LaFe2Ga (P63/mmc)

LaFe2Ga was derived from LaFe2Si (P63/mmc) by replacing Si by Ga.

Structure relaxed by r2SCAN in our DFT code. Relaxed separately: the hybrid HSE06 (our DFT code), PBEsol (our DFT code) and the machine-learned potential PET-OMat-S.

Computing times, on virtual CPUs of a shared AMD EPYC server
Method | k-points | One run
r2SCAN (our DFT code) | 10×10×4 | 1.8 min on 1 CPU
PBEsol (our DFT code) | 10×10×4 | 56 s on 1 CPU
LAK (VASP) | 10×10×4 | not given
HSE06 (our DFT code) | 8×8×3 | 49 s on 8 CPUs
PET-OMat-S | n/a | under 1 s on 1 CPU
PBEsol+DMFT (w2dynamics) | 12×12×4 | not given
One run is the wall time to compute the 8-atom cell from scratch, at fixed geometry with those k-points, plus any analysis of its bands, orbitals and charges, which differs between methods. DMFT's k-points and times are for primitive cells, which can have fewer atoms, and one run covers its bands and all the iterations of its loop.

r2SCAN tends to overstate a metal's moments. HSE06 tends to make a metal's bands too wide and its moments too large, so a GGA is often nearer to measurement. The density of states is a broadened average over interpolated bands, and can be 20% or more from the value at the Fermi level itself. Bulk LaFe2Ga was computed with parallel spins. At its relaxed geometry under PBEsol, one antiparallel start ends within 15 meV per magnetic atom, so the true order is left open. That test may not hold for r2SCAN, which finds much larger moments.

{"space_group": "P63/mmc (No. 194)", "abc_angstrom": [4.276, 4.276, 10.024], "angles": [90, 90, 120], "sites": [["Ga", "2a", 0, 0, 0], ["Fe", "4f", 0.6667, 0.3333, 0.0333], ["La", "2c", 0.3333, 0.6667, 0.25]]}

Property | r2SCAN | HSE06 | PBEsol | PET-OMat-S
Formation energy (eV/atom) | −0.080 | −0.095 | −0.164 | −0.188
Spin moment per atom (μB) | 1.10 | 1.25 | 0.49 | n/a
Volume per atom (Å³) | 19.85 | 20.71 | 18.41 | 19.32
Bulk modulus (GPa) | 74 | 68 | 98 | 84
Density of states at E_F (states/eV per atom) | 0.64 | 0.35 | 0.99 | n/a
Shear modulus (GPa) | 38 | 42 | 36 | 35

It has no band gap in r2SCAN. It has none in HSE06 either. In GPAW, PBEsol gives a spin moment per atom of 0.61 μB (while in our DFT code it gives 0.49 μB) and a density of states at E_F of 1.08 states/eV per atom (while in our DFT code it gives 0.99 states/eV per atom). Dynamical mean-field theory (PBEsol+DMFT in w2dynamics; U = 6.6 eV and J = 0.82 eV on Fe d; no 4f states) describes the paramagnet at 600 K. Such results depend on U and J. The paramagnet is a metal whose quasiparticles are damped, so its mass enhancement is rough. It has a mass enhancement of 3.6 and unscreened d moments of up to 1.6 μB.

At 0 K, PBEsol finds no imaginary vibration at the zone centre.